Relaxed structures: CoAuCuIn

The amount of Al in CoAuCuIn was varied, by putting it in place of one Au atom in cells of 32 and 16 atoms. In each cell the atoms and the lattice relaxed.

CoAuCuIn (F-43m), spin-polarized, relaxed in PBE (SIESTA) (doubtful):
{"group": "F-43m", "cell": {"a": 6.256}, "sites": [["Au", "4b", 0, 0, 0.5], ["Co", "4d", 0.25, 0.25, 0.75], ["Cu", "4c", 0.25, 0.25, 0.25], ["In", "4a", 0, 0, 0]]}

Al substituting for Au in CoAuCuIn (F-43m), 12.5% Al, spin-polarized, relaxed in LDA (VASP):
{"group": "F-43m", "cell": {"a": 12.135}, "sites": [["Al", "4d", 0.25, 0.25, 0.75], ["Au", "4c", 0.25, 0.25, 0.25], ["Au", "24f", 0, 0, 0.2485], ["Co", "16e", 0.1238, 0.1238, 0.3762], ["Co", "16e", 0.1323, 0.1323, 0.8677], ["Cu", "16e", 0.1249, 0.1249, 0.1249], ["Cu", "16e", 0.1289, 0.1289, 0.6289], ["In", "4a", 0, 0, 0], ["In", "4b", 0, 0, 0.5], ["In", "24g", 0.0027, 0.25, 0.25]]}

Al substituting for Au in CoAuCuIn (F-43m), 12.5% Al, spin-polarized, relaxed in PBE (SIESTA) (doubtful):
{"group": "F-43m", "cell": {"a": 12.47}, "sites": [["Al", "4d", 0.25, 0.25, 0.75], ["Au", "4c", 0.25, 0.25, 0.25], ["Au", "24f", 0, 0, 0.2492], ["Co", "16e", 0.1243, 0.1243, 0.3757], ["Co", "16e", 0.1318, 0.1318, 0.8682], ["Cu", "16e", 0.1246, 0.1246, 0.1246], ["Cu", "16e", 0.1291, 0.1291, 0.6291], ["In", "4a", 0, 0, 0], ["In", "4b", 0, 0, 0.5], ["In", "24g", 0.0021, 0.25, 0.25]]}

Al substituting for Au in CoAuCuIn (F-43m), 25% Al, spin-polarized, relaxed in LDA (VASP):
{"group": "P-43m", "cell": {"a": 6.055}, "sites": [["Al", "1b", 0.5, 0.5, 0.5], ["Au", "3d", 0, 0, 0.5], ["Co", "4e", 0.2624, 0.2624, 0.7376], ["Cu", "4e", 0.2579, 0.2579, 0.2579], ["In", "1a", 0, 0, 0], ["In", "3c", 0, 0.5, 0.5]]}

Al substituting for Au in CoAuCuIn (F-43m), 25% Al, spin-polarized, relaxed in PBE (SIESTA) (doubtful):
{"group": "P-43m", "cell": {"a": 6.216}, "sites": [["Al", "1b", 0.5, 0.5, 0.5], ["Au", "3d", 0, 0, 0.5], ["Co", "4e", 0.2614, 0.2614, 0.7386], ["Cu", "4e", 0.2565, 0.2565, 0.2565], ["In", "1a", 0, 0, 0], ["In", "3c", 0, 0.5, 0.5]]}
